Computed properties of Sb3Ga4P6As (R3m)

Sb3Ga4P6As was modelled from In3Ga4P6As (R3m; itself made from GaP by substitution) by replacing In by Sb.

Method
Structure relaxed by r2SCAN in the program VASP. Relaxed separately: PBEsol (VASP) and the machine-learned potential MACE-MPA-0.

Computing times, on virtual CPUs of a shared Intel Xeon server
Method | k-points | One run
r2SCAN (VASP) | 9×9×9 | 4.6 min on 16 CPUs
PBEsol (VASP) | 9×9×9 | 3.3 min on 8 CPUs
r2SCAN+D4 (VASP) | 9×9×9 | 51 min on 6 CPUs
HSE06 (VASP) | 5×5×5 | 2.8 h on 16 CPUs
MACE-MPA-0 | n/a | under 1 s on 1 CPU
One run is the wall time to compute the 14-atom cell from scratch, at fixed geometry with those k-points, plus any analysis of its bands, orbitals and charges, which differs between methods.

An atom moved by 0.8 Å as the cell relaxed, so its bonds may not be those that it was built with. A machine-learned potential finds that this structure, once disturbed, distorts and gains at least 81 meV per atom. The formation energy's elemental references include orthorhombic P. The density of states is a broadened average over interpolated bands, and can be 20% or more from the value at the Fermi level itself.

Structure
The crystal is trigonal (R3m). Its primitive cell in POSCAR format:
Sb3Ga4P6As
1.0
-1.9266 3.3369 0
1.9266 3.3369 0
0 -2.2246 -27.9268
P Ga As Sb
6 4 1 3
Direct
0.962 0.962 0.886
0.2395 0.2395 0.7185
0.8287 0.8287 0.4862
0.1242 0.1242 0.3727
0.3953 0.3953 0.186
0.6661 0.6661 0.9983
0.9923 0.9923 0.9769
0.5644 0.5644 0.6932
0.8575 0.8575 0.5724
0.1533 0.1533 0.4598
0.5344 0.5344 0.6032
0.2788 0.2788 0.8364
0.4413 0.4413 0.3239
0.7121 0.7121 0.1364

Properties
Property | Method and value
Formation energy (eV/atom) | r2SCAN gives −0.071, PBEsol gives 0.001, MACE-MPA-0 gives −0.097
Volume per atom (Å³) | r2SCAN gives 25.65, PBEsol gives 24.39, MACE-MPA-0 gives 26.18
Density of states within 0.4 eV of E_F (states/eV per atom) | r2SCAN gives 0.30, PBEsol gives 0.34

It has no band gap in r2SCAN.

Stability
At 0 K, MACE-MPA-0 finds a vibration that is very soft or unstable.